AgTeF6 (Fm-3m)

The starting structure is a calculated one from the Alexandria database (agm003764100).

How was it computed?
Structure relaxed by r2SCAN in our DFT code. Relaxed separately: the hybrid HSE06 (our DFT code), PBEsol (our DFT code) and the machine-learned potential PET-MAD-S 1.6.

Computing times, on virtual CPUs of a shared AMD EPYC server
Method | k-points | One run
r2SCAN (our DFT code) | 8×8×8 | 28 s on 1 CPU
r2SCAN (VASP) | 8×8×8 | not given
PBEsol (our DFT code) | 8×8×8 | 21 s on 1 CPU
r2SCAN+rVV10 (VASP) | 8×8×8 | not given
MS-B86bl (VASP) | 8×8×8 | not given
HISS (our DFT code) | 7×7×7 | 31 s on 8 CPUs
HSE06 (our DFT code) | 7×7×7 | 32 s on 8 CPUs
PET-MAD-S 1.6 | n/a | under 1 s on 1 CPU
One run is the wall time to compute the 8-atom cell from scratch, at fixed geometry with those k-points, plus any analysis of its bands, orbitals and charges, which differs between methods.

HSE06 tends to make a metal's bands too wide and its moments too large, so a GGA is often nearer to measurement. The density of states is a broadened average over interpolated bands, and can be 20% or more from the value at the Fermi level itself.

Where are the atoms?
{"space_group": "Fm-3m (No. 225)", "abc_angstrom": [8.602, 8.602, 8.602], "angles": [90, 90, 90], "sites": [["F", "24e", 0, 0, 0.2689], ["Ag", "4a", 0, 0, 0], ["Te", "4b", 0, 0, 0.5]]}

What does the calculation predict?
Property | r2SCAN | HSE06 | PBEsol | PET-MAD-S 1.6
Formation energy (eV/atom) | −1.866 | −1.766 | −1.751 | −1.842
Volume per atom (Å³) | 19.89 | 20.80 | 19.68 | 20.14
Bulk modulus (GPa) | n/a | 27 | 46 | 41
Density of states at E_F (states/eV per atom) | 0.18 | 0.21 | 0.16 | n/a
Shear modulus (GPa) | n/a | 7 | 12 | 6
Highest phonon at Γ (cm⁻¹) | 462 | 495 | 457 | 453

It has no band gap in r2SCAN, and the states at the Fermi level are mainly F p and Te s. It has none in HISS or HSE06 either.

What is known of its stability?
At 0 K, r2SCAN finds no imaginary vibration at the zone centre, though local-orbital vdW-DF-cx in the program SIESTA finds it unstable, with imaginary vibration at the zone centre (down to 57i cm⁻¹).